Computed properties of Cs4MgCdGe2 (C2/m)

Cs4MgCdGe2 was built from Cs4MgCdPb2 (C2/m) by replacing Pb by Ge.

We optimised the atoms and lattice with plane-wave r2SCAN in VASP, keeping the symmetry. We then ran the hybrid HSE06 (VASP) on the result. For comparison we relaxed it with PBEsol (VASP) and the machine-learned potential PET-MAD-S 1.6+D3(BJ).

Computing times, on virtual CPUs of a shared Intel Xeon server
Method | k-points | One run
r2SCAN (VASP) | 4×4×4 | 3.3 min on 2 CPUs
PBEsol (VASP) | 4×4×4 | 4.1 min on 1 CPU
r2SCAN+rVV10 (VASP) | 4×4×4 | 7.9 min on 1 CPU
PBEsol0 (VASP) | 2×2×2 | 92 s on 6 CPUs
HSE06 (VASP) | 2×2×2 | 95 s on 6 CPUs
PET-MAD-S 1.6+D3(BJ) | n/a | under 1 s on 1 CPU
One run is the wall time to compute the 8-atom cell from scratch, at fixed geometry with those k-points, plus any analysis of its bands, orbitals and charges, which differs between methods.

Property | Method and value
Band gap (eV) | r2SCAN gives 0.45, HSE06 gives 0.69, PBEsol gives 0.19
Formation energy (eV/atom) | r2SCAN gives −0.182, PBEsol gives −0.116, PET-MAD-S 1.6+D3(BJ) gives −0.187
Volume per atom (Å³) | r2SCAN gives 42.08, PBEsol gives 39.89, PET-MAD-S 1.6+D3(BJ) gives 41.00
Bulk modulus (GPa) | r2SCAN gives 13, PBEsol gives 13, PET-MAD-S 1.6+D3(BJ) gives 13
Harmonic-mean electron mass (m_e) | r2SCAN gives 0.447
Harmonic-mean hole mass (m_e) | r2SCAN gives 0.76

In r2SCAN the gap is direct; the valence edge is mainly Ge p; the conduction edge is mainly Cs d, Ge p and Cd p. The hybrid PBEsol0 in the program VASP disagrees on the band gap, giving 1.24 eV.

At 0 K, PBEsol finds no imaginary vibration at the zone centre.

data_Cs4MgCdGe2
_symmetry_space_group_name_H-M 'C2/m'
_symmetry_Int_Tables_number 12
_cell_length_a 8.574
_cell_length_b 11.78
_cell_length_c 6.666
_cell_angle_alpha 90
_cell_angle_beta 90.09
_cell_angle_gamma 90
loop_
_atom_site_label
_atom_site_fract_x
_atom_site_fract_y
_atom_site_fract_z
Mg1 0 0 0
Cd1 0 0 0.5
Cs1 0.1379 0.3325 0.2526
Ge1 0.2336 0 0.2496